Computed properties of Co3NiCu4 (C2)

The starting structure is that of Cu (Fm-3m), with 1/8 of the Cu replaced by Ni and 3/8 of the Cu replaced by Co in one ordered arrangement.

VASP relaxed the cell in PBEsol, with PBE PAW potentials (Co, Ni, Cu), a 500 eV cutoff, Gaussian smearing of 0.1 eV. A copy was also relaxed with the machine-learned potential MACE-MPA-0.

Computing times, on virtual CPUs of a shared server
Method | k-points | One run
PBEsol (VASP) | 9×9×10 | 3.4 min on 16 CPUs
MACE-MPA-0 | n/a | under 1 s on 1 CPU
One run is the wall time to compute the 8-atom cell from scratch, at fixed geometry with those k-points, plus any analysis of its bands, orbitals and charges, which differs between methods.

The density of states is a broadened average over interpolated bands, and can be 20% or more from the value at the Fermi level itself. The spins were started parallel, and another order may lie lower.

data_Co3NiCu4
_symmetry_space_group_name_H-M 'C2'
_symmetry_Int_Tables_number 5
_cell_length_a 4.983
_cell_length_b 9.896
_cell_length_c 4.309
_cell_angle_alpha 90
_cell_angle_beta 125.25
_cell_angle_gamma 90
loop_
_atom_site_label
_atom_site_fract_x
_atom_site_fract_y
_atom_site_fract_z
Co1 0 0.4976 0
Co2 0 0.2501 0
Co3 0 0.1228 0.5
Ni1 0 0.0037 0
Cu1 0 0.7508 0
Cu2 0 0.8755 0.5
Cu3 0 0.6245 0.5
Cu4 0 0.3751 0.5

Formation energy (eV/atom): PBEsol gives 0.128, MACE-MPA-0 gives 0.120
Spin moment per atom (μB): PBEsol gives 0.63
Volume per atom (Å³): PBEsol gives 10.85, MACE-MPA-0 gives 11.44
Bulk modulus (GPa): MACE-MPA-0 gives 162
Density of states at E_F (states/eV per atom): PBEsol gives 1.04

It has no band gap in PBEsol, and the states at the Fermi level are mainly Co d.

At 0 K, MACE-MPA-0 finds no imaginary vibration in a supercell of 64 atoms. In PBEsol it is unstable against its elements.